Computed properties of CuSnO2 (Pmm2)

CuSnO2 was derived from CdSnO2 (Pmm2; itself made from SnO by substitution) by replacing Cd by Zn, then replacing Zn by Cu.

How was it computed?
rev-vdW-DF2: plane-wave DFT (VASP), gave the structure

Computing times, on virtual CPUs of a shared server
Method | k-points | One run
rev-vdW-DF2 (VASP) | 6×6×4 | 6.7 min on 16 CPUs
One run is the wall time to compute the 16-atom cell from scratch, at fixed geometry with those k-points, plus any analysis of its bands, orbitals and charges, which differs between methods.

The density of states is a broadened average over interpolated bands, and can be 20% or more from the value at the Fermi level itself. rev-vdW-DF2 often misses the gap of magnetic compounds like this one. The spins were started parallel, and another order may lie lower.

Where are the atoms?
data_CuSnO2
_symmetry_space_group_name_H-M 'Pmm2'
_symmetry_Int_Tables_number 25
_cell_length_a 5.417
_cell_length_b 5.451
_cell_length_c 8.735
_cell_angle_alpha 90
_cell_angle_beta 90
_cell_angle_gamma 90
loop_
_atom_site_label
_atom_site_fract_x
_atom_site_fract_y
_atom_site_fract_z
O1 0.2512 0.2497 0.9894
O2 0.2502 0.2512 0.5342
Cu1 0.5 0.5 0.9571
Cu2 0 0.5 0.5746
Cu3 0 0.5 0.0229
Cu4 0.5 0 0.5748
Sn1 0.5 0.5 0.4011
Sn2 0 0 0.8498
Sn3 0 0 0.3998
Sn4 0.5 0 0.1254

What does the calculation predict?
Property | rev-vdW-DF2
Formation energy (eV/atom) | −0.963
Spin moment per atom (μB) | 0.07
Volume per atom (Å³) | 16.12
Density of states within 0.4 eV of E_F (states/eV per atom) | 0.38

It has no band gap in rev-vdW-DF2, and the states at the Fermi level are mainly Cu d and O p.